Relaxed structures: Sc2In3Ga3N8

One point defect at a time was put into Sc2In3Ga3N8: In-on-Ga antisite (site 2 of 3); Ga vacancy (site 3 of 3). The perfect cell has 32 atoms. Its lattice was held, and the atoms relaxed.

Sc2In3Ga3N8 (Cm), relaxed in HSE06:
{"group": "Cm", "cell": {"a": 12.312, "b": 3.394, "c": 11.831, "beta": 118.47}, "sites": [["Ga", "2a", 0.0032, 0.5, 0.5744], ["Ga", "2a", 0.2551, 0, 0.2972], ["Ga", "2a", 0.4977, 0.5, 0.3357], ["In", "2a", 0.003, 0.5, 0.0946], ["In", "2a", 0.2486, 0.5, 0.5319], ["In", "2a", 0.4979, 0.5, 0.8269], ["N", "2a", 0.1801, 0, 0.411], ["N", "2a", 0.1835, 0.5, 0.6707], ["N", "2a", 0.1957, 0, 0.9341], ["N", "2a", 0.2025, 0.5, 0.1974], ["N", "2a", 0.4344, 0, 0.8875], ["N", "2a", 0.4377, 0.5, 0.152], ["N", "2a", 0.4415, 0, 0.3873], ["N", "2a", 0.4498, 0.5, 0.6246], ["Sc", "2a", 0.2412, 0, 0.7863], ["Sc", "2a", 0.2481, 0.5, 0.0483]]}

Sc2In3Ga3N8 (Cm), relaxed in r2SCAN+D3(BJ)-ATM:
{"group": "Cm", "cell": {"a": 12.295, "b": 3.39, "c": 11.817, "beta": 118.46}, "sites": [["Ga", "2a", 0.0022, 0, 0.6641], ["Ga", "2a", 0.2446, 0.5, 0.7027], ["Ga", "2a", 0.4964, 0, 0.4259], ["In", "2a", 0.0025, 0, 0.1736], ["In", "2a", 0.251, 0, 0.4682], ["In", "2a", 0.497, 0, 0.9051], ["N", "2a", 0.0494, 0, 0.3758], ["N", "2a", 0.0585, 0.5, 0.6128], ["N", "2a", 0.0627, 0, 0.8474], ["N", "2a", 0.066, 0.5, 0.1123], ["N", "2a", 0.2969, 0, 0.8016], ["N", "2a", 0.3044, 0.5, 0.0657], ["N", "2a", 0.3166, 0, 0.3296], ["N", "2a", 0.3203, 0.5, 0.5897], ["Sc", "2a", 0.2523, 0, 0.9516], ["Sc", "2a", 0.2593, 0.5, 0.2138]]}

A neutral In-on-Ga antisite (site 2 of 3) in Sc2In3Ga3N8 (Cm), 32-atom cell, relaxed in HSE06:
32
Lattice="-6.1557 1.697 0.0408 0 6.7881 0 -0.5859 1.697 -10.3969" pbc="T T T"
N -3.357 5.079 -9.684
N -3.367 8.496 -9.689
N -6.575 8.492 -9.178
N -6.545 5.085 -9.146
In -1.53 1.703 -8.603
In -1.519 5.086 -8.593
Sc -4.755 8.488 -8.152
Sc -4.726 5.088 -8.125
N -4.673 3.383 -6.941
N -4.694 6.798 -6.941
N -2.052 1.69 -6.529
N -2.091 5.098 -6.499
Ga -2.976 3.364 -5.978
Ga -2.994 6.818 -5.986
In -6.27 3.375 -5.521
In -6.293 6.806 -5.513
N -6.191 5.089 -4.302
N -6.064 8.485 -4.241
N -3.214 3.284 -4.046
N -3.187 6.9 -4.05
Ga -4.241 1.695 -3.479
In -4.216 5.097 -3.47
Ga -1.486 3.365 -3.078
Ga -1.446 6.816 -3.08
N -1.425 5.094 -2.061
N -1.372 1.694 -2.013
N -4.549 1.691 -1.561
N -4.582 5.098 -1.393
In -5.668 3.374 -0.89
In -5.704 6.808 -0.926
Sc -2.796 1.695 -0.484
Sc -2.784 5.092 -0.45

A neutral In-on-Ga antisite (site 2 of 3) in Sc2In3Ga3N8 (Cm), 32-atom cell, relaxed in PBEsol:
32
Lattice="-6.1478 1.6942 0.0346 0 6.7768 0 -0.5955 1.6942 -10.3844" pbc="T T T"
N -3.365 5.071 -9.679
N -3.377 8.482 -9.684
N -6.567 8.478 -9.171
N -6.536 5.076 -9.137
In -1.54 1.7 -8.595
In -1.527 5.077 -8.584
Sc -4.725 5.08 -8.12
Sc -4.756 8.473 -8.148
N -4.669 3.378 -6.942
N -4.692 6.787 -6.942
N -2.061 1.687 -6.52
N -2.101 5.09 -6.49
Ga -2.98 3.359 -5.974
Ga -2.999 6.806 -5.983
In -6.269 3.368 -5.527
In -6.292 6.796 -5.518
N -6.189 5.08 -4.3
N -6.057 8.471 -4.237
N -3.211 3.275 -4.043
N -3.183 6.892 -4.048
Ga -4.239 1.692 -3.48
In -4.214 5.089 -3.47
Ga -1.49 3.359 -3.071
Ga -1.45 6.804 -3.076
N -1.43 5.086 -2.064
N -1.377 1.691 -2.012
N -4.536 1.687 -1.564
N -4.572 5.09 -1.389
In -5.665 3.366 -0.893
In -5.703 6.799 -0.931
Sc -2.794 1.692 -0.482
Sc -2.779 5.083 -0.449

A neutral In-on-Ga antisite (site 2 of 3) in Sc2In3Ga3N8 (Cm), 32-atom cell, relaxed in r2SCAN:
32
Lattice="-6.1614 1.6984 0.0388 0 6.7935 0 -0.59 1.6984 -10.4022" pbc="T T T"
N -3.36 5.083 -9.692
N -3.371 8.503 -9.697
N -6.545 5.089 -9.15
N -6.578 8.499 -9.185
In -1.532 1.705 -8.606
In -1.521 5.09 -8.595
Sc -4.758 8.494 -8.156
Sc -4.726 5.092 -8.127
N -4.677 3.386 -6.942
N -4.7 6.804 -6.942
N -2.066 1.691 -6.53
N -2.107 5.102 -6.498
Ga -2.985 3.366 -5.98
Ga -3.004 6.824 -5.989
In -6.282 3.376 -5.526
In -6.306 6.813 -5.518
N -6.202 5.093 -4.302
N -6.069 8.492 -4.238
N -3.189 6.911 -4.054
N -3.217 3.281 -4.049
Ga -4.247 1.696 -3.484
In -4.219 5.102 -3.475
Ga -1.492 3.366 -3.08
Ga -1.451 6.823 -3.084
N -1.432 5.098 -2.074
N -1.375 1.695 -2.021
N -4.548 1.691 -1.569
N -4.585 5.102 -1.393
In -5.674 3.375 -0.894
In -5.714 6.815 -0.933
Sc -2.797 1.697 -0.487
Sc -2.784 5.096 -0.452

A neutral In-on-Ga antisite (site 2 of 3) in Sc2In3Ga3N8 (Cm), 32-atom cell, relaxed in r2SCAN+D3(BJ)-ATM:
32
Lattice="-6.1474 1.695 0.041 0 6.78 0 -0.5847 1.695 -10.3852" pbc="T T T"
N -3.348 5.073 -9.675
N -3.36 8.487 -9.68
N -6.559 8.482 -9.169
N -6.526 5.079 -9.134
In -1.524 1.702 -8.591
In -1.512 5.08 -8.579
Sc -4.71 5.082 -8.111
Sc -4.743 8.477 -8.141
N -4.666 3.379 -6.929
N -4.69 6.791 -6.929
N -2.061 1.688 -6.519
N -2.103 5.092 -6.488
Ga -2.977 3.359 -5.969
Ga -2.996 6.811 -5.978
In -6.267 3.369 -5.515
In -6.292 6.799 -5.506
N -6.187 5.082 -4.292
N -6.054 8.475 -4.228
N -3.208 3.274 -4.042
N -3.18 6.898 -4.047
Ga -4.235 1.693 -3.477
In -4.207 5.092 -3.468
Ga -1.487 3.359 -3.074
Ga -1.447 6.809 -3.078
N -1.428 5.088 -2.071
N -1.37 1.691 -2.018
N -4.536 1.688 -1.566
N -4.573 5.092 -1.389
In -5.659 3.368 -0.89
In -5.7 6.802 -0.929
Sc -2.788 1.693 -0.485
Sc -2.775 5.086 -0.45

A neutral Ga vacancy (site 3 of 3) in Sc2In3Ga3N8 (Cm), 32-atom cell, spin-polarized, relaxed in HSE06 (doubtful: the cell, or its vacuum, may be too small for this result):
31
Lattice="-6.1557 1.697 0.0408 0 6.7881 0 -0.5859 1.697 -10.3969" pbc="T T T"
N -3.3 5.105 -9.77
N -3.454 8.491 -9.576
N -6.534 5.077 -9.198
N -6.594 8.503 -9.184
In -1.541 1.711 -8.584
In -1.497 5.081 -8.623
Sc -4.704 5.084 -8.197
Sc -4.829 8.485 -8.094
N -4.708 3.418 -6.986
N -4.695 6.755 -6.979
N -2.071 1.703 -6.481
N -2.076 5.078 -6.526
Ga -3.023 3.398 -6.022
Ga -3.018 6.779 -6.028
In -6.256 3.443 -5.484
In -6.276 6.682 -5.525
N -6.094 8.434 -4.342
N -6.057 5.08 -4.228
N -3.592 3.411 -4.15
N -3.295 6.797 -4.077
Ga -4.329 5.14 -3.478
Ga -4.309 8.45 -3.51
Ga -1.517 6.784 -3.351
N -1.232 0.802 -1.642
N -4.365 1.672 -1.603
N -1.298 6.034 -1.603
N -4.56 5.121 -1.547
In -5.524 3.336 -0.946
In -5.603 6.856 -0.92
Sc -2.707 1.617 -0.437
Sc -2.794 5.191 -0.432

A neutral Ga vacancy (site 3 of 3) in Sc2In3Ga3N8 (Cm), 32-atom cell, spin-polarized, relaxed in PBEsol (doubtful: the cell, or its vacuum, may be too small for this result):
31
Lattice="-6.1478 1.6942 0.0346 0 6.7768 0 -0.5955 1.6942 -10.3844" pbc="T T T"
N -3.314 5.093 -9.764
N -3.471 8.471 -9.589
N -6.538 5.065 -9.185
N -6.601 8.488 -9.183
In -1.562 1.707 -8.569
In -1.514 5.069 -8.604
Sc -4.709 5.074 -8.19
Sc -4.839 8.472 -8.097
N -4.719 3.411 -6.992
N -4.714 6.745 -6.978
N -2.094 1.699 -6.474
N -2.102 5.073 -6.517
Ga -3.048 3.393 -5.972
Ga -3.037 6.77 -6.025
In -6.263 3.426 -5.494
In -6.295 6.678 -5.526
N -6.094 8.421 -4.333
N -6.043 5.069 -4.229
N -3.544 3.407 -4.123
N -3.321 6.787 -4.077
Ga -4.287 1.71 -3.52
Ga -4.287 5.084 -3.485
Ga -1.546 6.783 -3.381
N -1.215 0.781 -1.645
N -4.347 1.666 -1.603
N -4.532 5.109 -1.552
N -1.288 6.064 -1.599
In -5.492 3.334 -0.93
In -5.577 6.836 -0.925
Sc -2.693 1.619 -0.443
Sc -2.771 5.17 -0.443

A neutral Ga vacancy (site 3 of 3) in Sc2In3Ga3N8 (Cm), 32-atom cell, spin-polarized, relaxed in r2SCAN (doubtful: the cell, or its vacuum, may be too small for this result):
31
Lattice="-6.1614 1.6984 0.0388 0 6.7935 0 -0.59 1.6984 -10.4022" pbc="T T T"
N -3.306 5.105 -9.775
N -3.466 8.498 -9.581
N -6.541 5.078 -9.208
N -6.608 8.511 -9.196
In -1.55 1.714 -8.585
In -1.503 5.081 -8.624
Sc -4.711 5.085 -8.204
Sc -4.843 8.49 -8.099
N -4.719 3.42 -6.988
N -4.705 6.757 -6.98
N -2.088 1.705 -6.477
N -2.09 5.08 -6.522
Ga -3.041 3.402 -6.011
Ga -3.03 6.784 -6.031
In -6.27 3.437 -5.488
In -6.29 6.679 -5.526
N -6.098 8.433 -4.344
N -6.05 5.074 -4.214
N -3.592 3.421 -4.147
N -3.304 6.806 -4.083
Ga -4.307 5.136 -3.476
Ga -4.308 8.472 -3.517
Ga -1.523 6.796 -3.365
N -1.232 0.824 -1.665
N -4.364 1.675 -1.612
N -4.549 5.13 -1.551
N -1.306 6.039 -1.616
In -5.524 3.345 -0.955
In -5.609 6.861 -0.933
Sc -2.706 1.617 -0.442
Sc -2.787 5.193 -0.431

A neutral Ga vacancy (site 3 of 3) in Sc2In3Ga3N8 (Cm), 32-atom cell, spin-polarized, relaxed in r2SCAN+D3(BJ)-ATM (doubtful: the cell, or its vacuum, may be too small for this result):
31
Lattice="-6.1474 1.695 0.041 0 6.78 0 -0.5847 1.695 -10.3852" pbc="T T T"
N -3.294 5.095 -9.756
N -3.456 8.482 -9.565
N -6.524 5.068 -9.193
N -6.589 8.495 -9.18
In -1.543 1.712 -8.569
In -1.494 5.071 -8.608
Sc -4.696 5.074 -8.19
Sc -4.829 8.474 -8.083
N -4.709 3.414 -6.972
N -4.696 6.742 -6.967
N -2.084 1.702 -6.466
N -2.084 5.071 -6.512
Ga -3.032 3.396 -5.998
Ga -3.022 6.77 -6.021
In -6.257 3.432 -5.475
In -6.275 6.664 -5.513
N -6.081 8.417 -4.336
N -6.042 5.064 -4.195
N -3.577 3.416 -4.136
N -3.297 6.792 -4.077
Ga -4.295 5.126 -3.467
Ga -4.294 8.457 -3.511
Ga -1.519 6.782 -3.362
N -1.229 0.82 -1.664
N -4.352 1.671 -1.608
N -1.301 6.024 -1.617
N -4.536 5.119 -1.546
In -5.511 3.338 -0.953
In -5.593 6.846 -0.93
Sc -2.696 1.615 -0.441
Sc -2.777 5.181 -0.428
